Relaxed structures: NpB2C

One point defect at a time was put into NpB2C: C-on-B antisite; C vacancy; B-on-C antisite. The perfect cell has 24 atoms. In each cell the atoms and the lattice relaxed.

A neutral C-on-B antisite in NpB2C (R-3m), 24-atom cell, spin-polarized, relaxed in PBEsol:
24
Lattice="3.2214 5.5797 0 3.2387 -5.5896 0.0014 -3.2345 1.8674 -7.0385" pbc="T T T"
Np 0.004 -3.688 -7.021
Np -0.01 3.721 -6.797
C 1.623 -2.782 -5.264
B 0.881 -1.499 -5.278
B 1.754 0.011 -5.281
B -0.87 1.526 -5.276
B 0.876 1.52 -5.278
C 1.616 2.802 -5.278
B 2.357 4.085 -5.278
C -0.002 5.596 -5.292
B 1.48 5.595 -5.278
Np 3.225 1.853 -3.759
Np 0.023 3.741 -3.535
Np -0.001 0.022 -3.288
B 1.71 -3.689 -1.765
C 3.21 -3.673 -1.773
C 0.849 -2.262 -1.759
C 1.561 -1.029 -1.759
B 2.311 0.271 -1.759
B 4.09 0.326 -1.76
B 1.469 1.839 -1.758
B 2.404 3.35 -1.753
C 1.667 4.657 -1.745
Np 3.252 -1.856 -0.23

A neutral C vacancy in NpB2C (R-3m), 24-atom cell, spin-polarized, relaxed in PBEsol:
{"group": "C2/m", "cell": {"a": 11.285, "b": 6.317, "c": 7.956, "beta": 118.27}, "sites": [["B", "4g", 0, 0.2013, 0], ["B", "4h", 0, 0.2683, 0.5], ["B", "8j", 0.1318, 0.3524, 0.0041], ["B", "8j", 0.1358, 0.136, 0.5016], ["C", "2d", 0, 0.5, 0.5], ["C", "4e", 0.25, 0.25, 0], ["C", "4f", 0.25, 0.25, 0.5], ["Np", "4i", 0.0926, 0.5, 0.2807], ["Np", "4i", 0.0956, 0, 0.7867], ["Np", "4i", 0.2495, 0, 0.2508]]}

A neutral B-on-C antisite in NpB2C (R-3m), 24-atom cell, spin-polarized, relaxed in PBEsol:
{"group": "C2/m", "cell": {"a": 11.28, "b": 6.548, "c": 7.924, "beta": 118.37}, "sites": [["B", "2d", 0, 0.5, 0.5], ["B", "4g", 0, 0.2284, 0], ["B", "4h", 0, 0.2592, 0.5], ["B", "8j", 0.1353, 0.3644, 0.9992], ["B", "8j", 0.136, 0.1344, 0.4988], ["C", "2a", 0, 0, 0], ["C", "4e", 0.25, 0.25, 0], ["C", "4f", 0.25, 0.25, 0.5], ["Np", "4i", 0.0954, 0, 0.7849], ["Np", "4i", 0.0978, 0.5, 0.285], ["Np", "4i", 0.2487, 0, 0.2495]]}
